Relaxed structures: ZrRuSi

The crystal structure of ZrRuSi was changed from Pnma to P4/nmm or Imm2. The composition was held, and the atoms and the lattice relaxed within each structure's symmetry.

ZrRuSi (Pnma), relaxed in GAM (VASP):
{"group": "Pnma", "cell": {"a": 6.369, "b": 3.923, "c": 7.492}, "sites": [["Ru", "4c", 0.1547, 0.25, 0.4385], ["Si", "4c", 0.2225, 0.75, 0.6212], ["Zr", "4c", 0.0198, 0.25, 0.8151]]}

ZrRuSi (Pnma), relaxed in LDA (SIESTA):
{"group": "Pnma", "cell": {"a": 6.428, "b": 4.034, "c": 7.218}, "sites": [["Ru", "4c", 0.1574, 0.25, 0.436], ["Si", "4c", 0.2151, 0.75, 0.6132], ["Zr", "4c", 0.0031, 0.25, 0.8089]]}

ZrRuSi (P4/nmm), relaxed in r2SCAN (VASP):
{"group": "P4/nmm", "origin": 2, "cell": {"a": 4.012, "c": 6.333}, "sites": [["Ru", "2a", 0.25, 0.75, 0], ["Si", "2c", 0.25, 0.25, 0.2202], ["Zr", "2c", 0.25, 0.25, 0.6834]]}

ZrRuSi (P4/nmm), relaxed in PBEsol (GPAW):
{"group": "P4/nmm", "origin": 2, "cell": {"a": 3.944, "c": 6.374}, "sites": [["Ru", "2a", 0.25, 0.75, 0], ["Si", "2c", 0.25, 0.25, 0.2257], ["Zr", "2c", 0.25, 0.25, 0.6781]]}

ZrRuSi (P4/nmm), relaxed in GAM (VASP) (doubtful: it relaxed to a cell whose proportions differ from the given one's by over 8%):
{"group": "P4/nmm", "origin": 2, "cell": {"a": 3.817, "c": 6.627}, "sites": [["Ru", "2a", 0.25, 0.75, 0], ["Si", "2c", 0.25, 0.25, 0.229], ["Zr", "2c", 0.25, 0.25, 0.6601]]}

ZrRuSi (P4/nmm), relaxed in LDA (SIESTA):
{"group": "P4/nmm", "origin": 2, "cell": {"a": 3.926, "c": 6.34}, "sites": [["Ru", "2a", 0.25, 0.75, 0], ["Si", "2c", 0.25, 0.25, 0.2274], ["Zr", "2c", 0.25, 0.25, 0.6779]]}

ZrRuSi (Imm2), relaxed in r2SCAN (VASP):
{"group": "Imm2", "cell": {"a": 3.979, "b": 6.997, "c": 7.178}, "sites": [["Ru", "4d", 0, 0.1951, 0.6343], ["Si", "4d", 0, 0.276, 0.3081], ["Zr", "2a", 0, 0, 0.0089], ["Zr", "2b", 0, 0.5, 0.9195]]}

ZrRuSi (Imm2), relaxed in PBEsol (GPAW):
{"group": "Imm2", "cell": {"a": 4.02, "b": 6.716, "c": 7.183}, "sites": [["Ru", "4d", 0, 0.3055, 0.6341], ["Si", "4d", 0, 0.2123, 0.309], ["Zr", "2a", 0, 0, 0.9122], ["Zr", "2b", 0, 0.5, 0.0146]]}

ZrRuSi (Imm2), relaxed in LDA (SIESTA):
{"group": "Imm2", "cell": {"a": 4.0, "b": 6.661, "c": 7.169}, "sites": [["Ru", "4d", 0, 0.3054, 0.634], ["Si", "4d", 0, 0.2089, 0.3096], ["Zr", "2a", 0, 0, 0.9099], ["Zr", "2b", 0, 0.5, 0.0162]]}
